Computed properties of Zr4Ti3N7 (C2/m)

The starting structure is that of ZrN (Fm-3m), with 3/7 of the Zr replaced by Ti in one ordered arrangement.

How was it computed?
The geometry is from PBEsol (VASP, 520 eV cutoff) under symmetry constraints. Values from the machine-learned potential MACE-MPA-0 follow a separate relaxation.

Computing times, on virtual CPUs of a shared server
Method | k-points | One run
PBEsol (VASP) | 10×10×4 | 3.3 min on 8 CPUs
MACE-MPA-0 | n/a | under 1 s on 1 CPU
One run is the wall time to compute the 14-atom cell from scratch, at fixed geometry with those k-points, plus any analysis of its bands, orbitals and charges, which differs between methods.

The density of states is a broadened average over interpolated bands, and can be 20% or more from the value at the Fermi level itself.

Where are the atoms?
The crystal is monoclinic (C2/m). Its primitive cell in POSCAR format:
Zr4Ti3N7
1.0
-3.1163 0 0
1.5582 6.832 -0.0002
0 -2.8753 -7.0892
N Ti Zr
7 3 4
Direct
0.3525 0.7049 0.058
0.0717 0.1434 0.2007
0.7838 0.5676 0.3463
0.5 0 0.5
0.2162 0.4324 0.6537
0.9283 0.8566 0.7993
0.6475 0.2951 0.942
0.5 0 0
0.2117 0.4234 0.1387
0.7883 0.5766 0.8613
0.926 0.8521 0.2749
0.6435 0.287 0.4241
0.3565 0.713 0.5759
0.074 0.1479 0.7251

What does the calculation predict?
Formation energy (eV/atom): PBEsol gives −1.913, MACE-MPA-0 gives −1.710
Volume per atom (Å³): PBEsol gives 10.78, MACE-MPA-0 gives 11.16
Bulk modulus (GPa): MACE-MPA-0 gives 251
Density of states within 0.4 eV of E_F (states/eV per atom): PBEsol gives 0.37

It has no band gap in PBEsol, and the states at the Fermi level are mainly Ti d and Zr d.

What is known of its stability?
At 0 K, MACE-MPA-0 finds no imaginary vibration in a supercell of 56 atoms.